Relaxed structures: Cd2SnGeO6

One point defect at a time was put into Cd2SnGeO6: Cd vacancy (site 2 of 2); Ge vacancy; Sn vacancy. The perfect cell has 40 atoms. Its lattice was held, and the atoms relaxed.

Cd2SnGeO6 (R3), relaxed in r2SCAN:
{"group": "R3", "cell": {"a": 5.405, "c": 13.38}, "sites": [["Cd", "3a", 0, 0, 0.2421], ["Cd", "3a", 0, 0, 0.7393], ["Ge", "3a", 0, 0, 0.5], ["O", "9b", 0.0211, 0.4145, 0.2516], ["O", "9b", 0.077, 0.7323, 0.0898], ["Sn", "3a", 0, 0, 0.9997]]}

A neutral Cd vacancy (site 2 of 2) in Cd2SnGeO6 (R3), 40-atom cell, spin-polarized, relaxed in r2SCAN:
{"group": "R3", "cell": {"a": 10.81, "c": 13.38}, "sites": [["Cd", "3a", 0, 0, 0.7363], ["Cd", "9b", 0.1657, 0.8317, 0.5743], ["Cd", "9b", 0.1682, 0.8316, 0.0724], ["Ge", "3a", 0, 0, 0.4994], ["Ge", "9b", 0.1643, 0.3344, 0.8325], ["O", "9b", 0.004, 0.204, 0.7569], ["O", "9b", 0.0046, 0.7052, 0.7581], ["O", "9b", 0.0357, 0.1651, 0.4279], ["O", "9b", 0.0382, 0.3644, 0.9156], ["O", "9b", 0.0427, 0.8681, 0.9181], ["O", "9b", 0.1319, 0.6872, 0.9224], ["O", "9b", 0.1566, 0.1258, 0.5864], ["O", "9b", 0.1806, 0.0414, 0.0838], ["Sn", "3a", 0, 0, 0.0085], ["Sn", "9b", 0.0042, 0.502, 0.9986]]}

A neutral Cd vacancy (site 2 of 2) in Cd2SnGeO6 (R3), 40-atom cell, spin-polarized, relaxed in PBE:
{"group": "R3", "cell": {"a": 10.943, "c": 13.676}, "sites": [["Cd", "3a", 0, 0, 0.735], ["Cd", "9b", 0.1665, 0.831, 0.5683], ["Cd", "9b", 0.168, 0.3364, 0.0665], ["Ge", "3a", 0, 0, 0.4995], ["Ge", "9b", 0.1666, 0.3362, 0.8332], ["O", "9b", 0.0028, 0.2025, 0.759], ["O", "9b", 0.003, 0.7025, 0.7601], ["O", "9b", 0.0345, 0.1658, 0.4291], ["O", "9b", 0.0374, 0.3622, 0.9178], ["O", "9b", 0.0413, 0.8666, 0.9197], ["O", "9b", 0.1357, 0.6868, 0.9231], ["O", "9b", 0.155, 0.1275, 0.5882], ["O", "9b", 0.1799, 0.0391, 0.0852], ["Sn", "3a", 0, 0, 0.0086], ["Sn", "9b", 0.0046, 0.5032, 0.9972]]}

A neutral Ge vacancy in Cd2SnGeO6 (R3), 40-atom cell, spin-polarized, relaxed in r2SCAN:
{"group": "R3", "cell": {"a": 10.81, "c": 13.38}, "sites": [["Cd", "3a", 0, 0, 0.2314], ["Cd", "3a", 0, 0, 0.6936], ["Cd", "9b", 0.0019, 0.5013, 0.7415], ["Cd", "9b", 0.0042, 0.5017, 0.2372], ["Ge", "9b", 0.0024, 0.5033, 0.5008], ["O", "9b", 0.0015, 0.7, 0.7645], ["O", "9b", 0.0115, 0.1999, 0.7527], ["O", "9b", 0.0357, 0.1805, 0.4305], ["O", "9b", 0.0388, 0.3621, 0.9128], ["O", "9b", 0.0408, 0.8591, 0.9233], ["O", "9b", 0.1441, 0.6828, 0.9243], ["O", "9b", 0.1691, 0.134, 0.5888], ["O", "9b", 0.1726, 0.0411, 0.0902], ["Sn", "3a", 0, 0, 0.9959], ["Sn", "9b", 0.0043, 0.5023, 0.0002]]}

A neutral Ge vacancy in Cd2SnGeO6 (R3), 40-atom cell, spin-polarized, relaxed in PBE:
{"group": "R3", "cell": {"a": 10.943, "c": 13.676}, "sites": [["Cd", "3a", 0, 0, 0.2319], ["Cd", "3a", 0, 0, 0.6935], ["Cd", "9b", 0.0083, 0.5046, 0.2279], ["Cd", "9b", 0.1674, 0.3349, 0.0718], ["Ge", "9b", 0.0027, 0.5032, 0.5011], ["O", "9b", 0.0022, 0.6989, 0.7658], ["O", "9b", 0.012, 0.1977, 0.7555], ["O", "9b", 0.0355, 0.8547, 0.9252], ["O", "9b", 0.038, 0.3556, 0.9165], ["O", "9b", 0.0384, 0.1856, 0.4281], ["O", "9b", 0.1453, 0.684, 0.9252], ["O", "9b", 0.1701, 0.0365, 0.0941], ["O", "9b", 0.1702, 0.134, 0.5898], ["Sn", "3a", 0, 0, 0.9975], ["Sn", "9b", 0.004, 0.5005, 0.9984]]}

A neutral Sn vacancy in Cd2SnGeO6 (R3), 40-atom cell, spin-polarized, relaxed in r2SCAN:
{"group": "R3", "cell": {"a": 10.81, "c": 13.38}, "sites": [["Cd", "3a", 0, 0, 0.1776], ["Cd", "3a", 0, 0, 0.7311], ["Cd", "9b", 0.0026, 0.5, 0.7416], ["Cd", "9b", 0.1692, 0.3446, 0.5873], ["Ge", "3a", 0, 0, 0.5003], ["Ge", "9b", 0.1625, 0.3353, 0.8306], ["O", "9b", 0.0083, 0.7056, 0.753], ["O", "9b", 0.0317, 0.1623, 0.428], ["O", "9b", 0.0372, 0.3697, 0.9182], ["O", "9b", 0.0558, 0.8462, 0.9254], ["O", "9b", 0.1384, 0.4675, 0.4336], ["O", "9b", 0.1429, 0.676, 0.9133], ["O", "9b", 0.1551, 0.1305, 0.5889], ["O", "9b", 0.1888, 0.0461, 0.0821], ["Sn", "9b", 0.0042, 0.5047, 0.0024]]}

A neutral Sn vacancy in Cd2SnGeO6 (R3), 40-atom cell, spin-polarized, relaxed in PBE:
{"group": "R3", "cell": {"a": 10.943, "c": 13.676}, "sites": [["Cd", "3a", 0, 0, 0.1808], ["Cd", "3a", 0, 0, 0.7356], ["Cd", "9b", 0.0102, 0.5035, 0.7291], ["Cd", "9b", 0.1701, 0.3423, 0.577], ["Ge", "3a", 0, 0, 0.502], ["Ge", "9b", 0.0012, 0.5012, 0.4989], ["O", "9b", 0.0003, 0.697, 0.7568], ["O", "9b", 0.0267, 0.1634, 0.432], ["O", "9b", 0.0389, 0.3614, 0.9253], ["O", "9b", 0.05, 0.8492, 0.921], ["O", "9b", 0.1359, 0.4674, 0.4315], ["O", "9b", 0.1466, 0.6712, 0.9143], ["O", "9b", 0.1542, 0.1305, 0.5922], ["O", "9b", 0.1883, 0.0487, 0.0886], ["Sn", "9b", 0.0053, 0.5029, 0.0013]]}
